Tetragonal PbGdV2O5 from first principles

PbGdV2O5 was modelled from BaNdV2O5 (Pmmm; itself made from BaNdCo2O5 by substitution) by replacing Ba by Pb, then replacing Nd by Gd.

The geometry is from PBEsol (VASP, 520 eV cutoff) under symmetry constraints. Single-point runs followed with SCAN (VASP). Values from the machine-learned potential CHGNet 0.3.0 follow a separate relaxation.

Computing times, on virtual CPUs of a shared AMD EPYC server
Method | k-points | One run
PBEsol (VASP) | 9×9×5 | 14 min on 16 CPUs
SCAN (VASP) | 9×9×5 | 34 min on 4 CPUs
CHGNet 0.3.0 | n/a | under 1 s on 1 CPU
One run is the wall time to compute the 9-atom cell from scratch, at fixed geometry with those k-points, plus any analysis of its bands, orbitals and charges, which differs between methods.

A machine-learned potential finds that this structure, once disturbed, distorts and gains at least 38 meV per atom. PBEsol often misses the gap of magnetic compounds like this one. PBEsol: Without U the 4f levels lie too near the Fermi level. SCAN: Without U the 4f levels lie too near the Fermi level. The density of states is a broadened average over interpolated bands, and can be 20% or more from the value at the Fermi level itself. The spins were started parallel, and another order may lie lower.

Property | Method and value
Spin moment per atom (μB) | SCAN gives 1.13
Volume per atom (Å³) | CHGNet 0.3.0 gives 13.59
Density of states at E_F (states/eV per atom) | SCAN gives 0.50

At 0 K, CHGNet 0.3.0 finds it unstable, with imaginary vibration at the zone centre (down to 134i cm⁻¹).

The crystal is tetragonal, P4/mmm (No. 123), with a = 3.832 Å, c = 7.306 Å. Its sites are O 4i (0, 1/2, 0.208), 1b (0, 0, 1/2); V 2g (0, 0, 0.219); Pb 1d (1/2, 1/2, 1/2); Gd 1c (1/2, 1/2, 0).